Relaxed structures: Mg2TiGeO6

Biaxial strain was applied to Mg2TiGeO6 in the (10-10) plane. Positive strain is tensile. Indices refer to the conventional cell of the ordered crystal (R3). The atoms and the rest of the lattice relaxed, so that the only stress is the imposed one.

Mg2TiGeO6 (R3), -0.8% biaxial strain in the (10-10) plane, relaxed in PBE (VASP):
10
Lattice="2.5113 -4.605 1.4761 -2.5108 -4.605 1.4753 -0.0004 -4.5995 -2.934" pbc="T T T"
O 0.872 -8.007 -1.644
O -1.008 -5.829 -1.53
O 1.816 -5.831 -0.109
Ge 0.004 -11.762 0.02
Mg 0.006 -8.856 0.006
Mg -0.004 -4.903 0.011
Ti -0.001 -2.012 -0.006
O -1.846 -8.008 0.069
O 0.973 -8.013 1.604
O -0.81 -5.827 1.665

Mg2TiGeO6 (R3), -1.6% biaxial strain in the (10-10) plane, relaxed in PBE (VASP):
10
Lattice="2.4912 -4.5696 1.4906 -2.4904 -4.5696 1.4892 -0.0008 -4.5589 -2.9461" pbc="T T T"
O 0.862 -7.944 -1.647
O -0.999 -5.779 -1.528
O 1.798 -5.783 -0.104
Ge 0.007 -11.67 0.04
Mg 0.012 -8.782 0.011
Mg -0.008 -4.866 0.021
Ti -0.003 -1.991 -0.012
O -1.83 -7.946 0.08
O 0.962 -7.955 1.623
O -0.802 -5.775 1.684

Mg2TiGeO6 (R3), -2.4% biaxial strain in the (10-10) plane, relaxed in PBE (VASP):
10
Lattice="2.4711 -4.5341 1.5047 -2.47 -4.5341 1.5029 -0.0011 -4.5186 -2.96" pbc="T T T"
O 0.853 -7.882 -1.652
O -0.988 -5.73 -1.528
O 1.781 -5.735 -0.101
Mg 0.018 -8.707 0.016
Mg -0.013 -4.83 0.031
Ti -0.005 -1.969 -0.019
Ge 0.011 -11.577 0.058
O -1.814 -7.883 0.09
O 0.951 -7.896 1.642
O -0.794 -5.723 1.702

Mg2TiGeO6 (R3), -2.4% biaxial strain in the (10-10) plane, other dimensions held, relaxed in PBE (VASP):
10
Lattice="2.4705 -4.5289 1.4614 -2.4705 -4.5289 1.4614 0 -4.5289 -2.9229" pbc="T T T"
O 0.852 -7.891 -1.644
O -0.986 -5.732 -1.517
O 1.778 -5.731 -0.124
Ge 0.006 -11.575 0.009
Mg 0.01 -8.714 -0.007
Mg -0.007 -4.821 0.007
Ti -0.004 -1.972 -0.014
O -1.812 -7.887 0.063
O 0.951 -7.891 1.582
O -0.788 -5.721 1.645
